Crystal record: Ba2FeIn2O6 (C2/m)

The starting structure is that of Tl2Ba2CuO6 (C2/m), with Cu replaced by Fe, and Tl replaced by In.

VASP relaxed the atoms and the lattice in PBE+U, with PBE PAW potentials (O, Fe_pv, In_d, Ba_sv_GW), a 520 eV cutoff, Gaussian smearing of 0.05 eV, U = 5.3 eV on Fe d and 6×6×2 k-points along the computed cell's own vectors. r2SCAN was run once at that geometry, with no U, from the same starting spins. The spins are collinear and spin–orbit coupling is left out, so no moment has an orbital part. An atom's moment is the part within a sphere round it, so the atoms' moments needn't add up to the cell's. In a test, such moments on V to Ni lay typically 0.2 to 0.4 μB from measured ordered moments. In a test, a search of spin orders like the one below ended with antiparallel spins for three in four known antiferromagnets, and with parallel ones for seven in eight ferromagnets.

Computing times, on virtual CPUs of a shared server
Method | k-points | Work | Runs | Total CPU time
PBE+U (VASP) | 6×6×2 | 1 cell of 11 atoms, relaxed | 8 | 7.4 h
r2SCAN (VASP) | 6×6×2 | 1 cell of 11 atoms, fixed geometry | 1 | 34 min
A total includes any relaxation, mostly from another method's geometry, and further runs for band edges, spin states, other properties or references, whose cells and meshes can differ.

A machine-learned potential finds that the relaxed structure, once disturbed, distorts and gains about 24 meV per atom or more. In a metal, r2SCAN tends to overstate moments. The PBE+U formation energy is against the pure elements, each relaxed by the same method but with no U on Fe. It includes the fitted corrections of Wang et al. (2021) that the Materials Project uses: −0.687 eV for each O and −2.256 eV for each Fe. In a test on known compounds, such values lay typically 0.05 eV per atom from measured enthalpies, and over 0.18 in one case of ten. It doesn't show whether the crystal is stable against other compounds.

The crystal is monoclinic, C2/m (No. 12), with a = 5.605 Å, b = 5.419 Å, c = 12.279 Å, β = 102.3°. These and the sites are of the conventional cell, and the computed one has 11 atoms.

Element | Site | Position | Spin moment in PBE+U (μB) | Spin moment in r2SCAN (μB)
O | 4i | 0.1249, 0, 0.2391 | 0.01 | 0.02
O | 4e | 1/4, 1/4, 0 | 0.04 | 0.14
O | 4i | 0.2457, 0, 0.5773 | 0.00 | 0.01
Fe | 2a | 0, 0, 0 | 3.60 | 3.50
In | 4i | 0.1474, 0, 0.4037 | 0.00 | 0.01
Ba | 4i | 0.5774, 0, 0.1670 | 0.00 | 0.00

Net spin moment of the 11-atom cell: PBE+U gives 3.78 μB, r2SCAN gives 4.00 μB
Formation energy: PBE+U gives −2.151 eV/atom
Volume: PBE+U gives 16.56 Å³ per atom

In PBE+U the state given has parallel spins, and no gap or one of under 0.1 eV. Its spins started with sizes of 5 μB on Fe. The crystal was first relaxed from a start with parallel spins, and two other patterns of signs were then tried at that geometry. The first state is the one given. The nearest other had antiparallel spins that cancel, and lay 2 meV per atom of Fe above it. So small a difference leaves the true order open. The relaxation kept the symmetry of the atoms and their starting spins. Any distortions of under 0.02 Å were then averaged out.